Relaxed structures: Zr3N4

One point defect at a time was put into Zr3N4: Zr vacancy; Li interstitial. The perfect cell has 28 atoms. Its lattice was held, and the atoms relaxed.

Zr3N4 (I-43d), relaxed in r2SCAN (VASP):
{"group": "I-43d", "cell": {"a": 7.632}, "sites": [["N", "16c", 0.0233, 0.0233, 0.0233], ["Zr", "12b", 0, 0.25, 0.875]]}

A neutral Zr vacancy in Zr3N4 (I-43d), 28-atom cell, spin-polarized, relaxed in r2SCAN (VASP):
{"group": "P-4", "cell": {"a": 7.632, "c": 7.632}, "sites": [["N", "4h", 0.0218, 0.2736, 0.3995], ["N", "4h", 0.0284, 0.6819, 0.8766], ["N", "4h", 0.2456, 0.5494, 0.1241], ["N", "4h", 0.2767, 0.5423, 0.6393], ["Zr", "1d", 0.5, 0.5, 0.5], ["Zr", "2g", 0, 0.5, 0.2547], ["Zr", "4h", 0.1209, 0.7553, 0.633], ["Zr", "4h", 0.2144, 0.4253, 0.8769]]}

A neutral Li interstitial in Zr3N4 (I-43d), 28-atom cell, relaxed in r2SCAN (VASP):
29
Lattice="7.6319 0 0 0 0 -7.6319 0 7.6319 0" pbc="T T T"
Zr 5.783 0.967 -7.626
Zr 1.969 2.633 -7.626
Li 1.969 5.226 -7.625
N 3.552 4.012 -7.541
N 4.073 7.423 -7.534
Zr 7.517 5.716 -6.529
N 5.903 2.096 -5.887
N 1.879 1.627 -5.832
Zr 4.653 3.754 -5.736
Zr 3.02 7.547 -5.711
N 5.725 5.499 -5.559
N 1.792 5.865 -5.628
Zr 0.069 1.867 -4.799
N 4.043 0.079 -3.884
N 3.652 3.63 -3.919
Zr 1.967 4.806 -3.81
Zr 5.784 6.604 -3.81
N 7.524 0.08 -3.735
N 0.284 3.629 -3.701
Zr 3.867 1.867 -2.822
N 5.844 5.499 -2.061
N 2.142 5.864 -1.991
Zr 6.914 3.753 -1.884
Zr 0.916 7.547 -1.909
N 2.059 1.627 -1.788
N 5.663 2.097 -1.732
Zr 4.05 5.715 -1.093
N 0.384 4.012 -0.08
N 7.495 7.424 -0.086

A neutral Li interstitial in Zr3N4 (I-43d), 28-atom cell, relaxed in PBEsol (VASP):
29
Lattice="7.5868 0 0 0 0 -7.5868 0 7.5868 0" pbc="T T T"
Zr 5.751 0.966 -7.581
Zr 1.956 2.597 -7.58
Li 1.956 5.188 -7.582
N 3.525 3.977 -7.521
N 4.036 7.397 -7.516
Zr 7.47 5.684 -6.473
N 1.895 1.624 -5.771
N 5.852 2.082 -5.844
Zr 4.602 3.729 -5.707
Zr 3.027 7.498 -5.673
N 5.651 5.48 -5.553
N 1.798 5.832 -5.601
Zr 0.069 1.855 -4.777
N 3.642 3.623 -3.873
N 4.018 0.061 -3.833
Zr 1.957 4.789 -3.788
Zr 5.749 6.545 -3.788
N 7.482 0.059 -3.741
N 0.271 3.625 -3.704
Zr 3.843 1.856 -2.796
N 5.844 5.477 -2.024
N 2.118 5.832 -1.974
Zr 6.898 3.729 -1.868
Zr 0.888 7.497 -1.902
N 2.015 1.626 -1.804
N 5.65 2.083 -1.732
Zr 4.03 5.684 -1.098
N 0.387 3.978 -0.054
N 7.462 7.391 -0.061
